Relaxed structures: HfTiO4

Shear strain was applied to HfTiO4 between [100] and [001]. The strain is the decrease of the right angle between them, in hundredths of a radian. Only the atoms relaxed in the strained cells.

HfTiO4 (P-421m), +2.25% shear strain between [100] and [001], relaxed in PBE (VASP):
{"group": "P2_1", "cell": {"a": 4.755, "b": 4.754, "c": 6.202, "beta": 91.29}, "sites": [["Hf", "2a", 0.2495, 0.9995, 0.8729], ["O", "2a", 0.0525, 0.8019, 0.6103], ["O", "2a", 0.0585, 0.8098, 0.1348], ["O", "2a", 0.4409, 0.1918, 0.1383], ["O", "2a", 0.4482, 0.1973, 0.6143], ["Ti", "2a", 0.2503, 0.9997, 0.3825]]}

HfTiO4 (P-421m), +4.5% shear strain between [100] and [001], relaxed in PBE (VASP):
{"group": "P2_1", "cell": {"a": 4.755, "b": 4.754, "c": 6.203, "beta": 92.58}, "sites": [["Hf", "2a", 0.2519, 0.9992, 0.8736], ["O", "2a", 0.0545, 0.806, 0.607], ["O", "2a", 0.0565, 0.814, 0.1331], ["O", "2a", 0.4416, 0.1945, 0.1388], ["O", "2a", 0.4506, 0.1999, 0.6172], ["Ti", "2a", 0.2519, 0.9864, 0.3832]]}

HfTiO4 (P-421m), +6.75% shear strain between [100] and [001], relaxed in PBE (VASP):
{"group": "P2_1", "cell": {"a": 4.757, "b": 4.754, "c": 6.205, "beta": 93.87}, "sites": [["Hf", "2a", 0.2512, 0.9987, 0.8744], ["O", "2a", 0.0548, 0.8063, 0.6044], ["O", "2a", 0.0554, 0.8155, 0.1315], ["O", "2a", 0.4427, 0.1949, 0.1401], ["O", "2a", 0.4512, 0.1991, 0.6187], ["Ti", "2a", 0.2524, 0.9854, 0.3843]]}
